Computed properties of Mg7Ta (Fm-3m)

The starting structure is that of Mg7Nb (Fm-3m), with Nb replaced by Ta.

PBE: plane-wave DFT (VASP), gave the structure
MACE-MPA-0: machine-learned potential, relaxed for itself

Computing times, on virtual CPUs of a shared server
Method | k-points | One run
PBE (VASP) | 8×8×8 | 49 s on 1 CPU
r2SCAN+rVV10 (VASP) | 8×8×8 | 5.7 min on 1 CPU
MACE-MPA-0 | n/a | under 1 s on 1 CPU
One run is the wall time to compute the 8-atom cell from scratch, at fixed geometry with those k-points, plus any analysis of its bands, orbitals and charges, which differs between methods.

The density of states is a broadened average over interpolated bands, and can be 20% or more from the value at the Fermi level itself. The orbitals' densities at the program's own Fermi level add up to more than the PBE density of states. Two such values in three are over 10% too low, and some by half.

data_Mg7Ta
_symmetry_space_group_name_H-M 'Fm-3m'
_symmetry_Int_Tables_number 225
_cell_length_a 8.769
_cell_length_b 8.769
_cell_length_c 8.769
_cell_angle_alpha 90
_cell_angle_beta 90
_cell_angle_gamma 90
loop_
_atom_site_label
_atom_site_fract_x
_atom_site_fract_y
_atom_site_fract_z
Mg1 0 0 0.5
Mg2 0 0.25 0.25
Ta1 0 0 0

At 0 K, PBE finds no imaginary vibration at the zone centre. In PBE it is unstable against its elements.

Formation energy (eV/atom): PBE gives 0.172, MACE-MPA-0 gives 0.204
Volume per atom (Å³): PBE gives 21.07, MACE-MPA-0 gives 21.04
Bulk modulus (GPa): PBE gives 53, MACE-MPA-0 gives 51
Density of states at E_F (states/eV per atom): PBE gives 0.39
Shear modulus (GPa): PBE gives 30, MACE-MPA-0 gives 25
Highest phonon at Γ (cm⁻¹): PBE gives 304, MACE-MPA-0 gives 256

It has no band gap in PBE, and the states at the Fermi level are mainly Ta d.